Relaxed structures: KNO3

In KNO3, every N atom was replaced by P or Nb. Each began in the structure of KNO3, and the atoms and the lattice relaxed within its symmetry.

KNO3 (R3m), relaxed in LDA (Quantum ESPRESSO):
{"group": "R3m", "cell": {"a": 5.311, "c": 8.145}, "sites": [["K", "3a", 0, 0, 0.0053], ["N", "3a", 0, 0, 0.4335], ["O", "9b", 0.0613, 0.5306, 0.0984]]}

KNO3 (R3m), relaxed in SCAN (GPAW):
{"group": "R3m", "cell": {"a": 5.38, "c": 8.858}, "sites": [["K", "3a", 0, 0, 0.9954], ["N", "3a", 0, 0, 0.4354], ["O", "9b", 0.0646, 0.5323, 0.1011]]}

KPO3 (R3m), unstable to distortion according to a learned potential, relaxed in PBEsol (GPAW):
{"group": "R3m", "cell": {"a": 5.819, "c": 8.74}, "sites": [["K", "3a", 0, 0, 0.9901], ["O", "9b", 0.036, 0.518, 0.1009], ["P", "3a", 0, 0, 0.4411]]}

KPO3 (R3m), unstable to distortion according to a learned potential, relaxed in LDA (Quantum ESPRESSO):
{"group": "R3m", "cell": {"a": 5.622, "c": 8.012}, "sites": [["K", "3a", 0, 0, 0.0038], ["O", "9b", 0.0292, 0.5146, 0.0965], ["P", "3a", 0, 0, 0.4406]]}

KPO3 (R3m), unstable to distortion according to a learned potential, relaxed in SCAN (GPAW):
{"group": "R3m", "cell": {"a": 5.792, "c": 8.488}, "sites": [["K", "3a", 0, 0, 0.9966], ["O", "9b", 0.037, 0.5185, 0.0992], ["P", "3a", 0, 0, 0.4399]]}
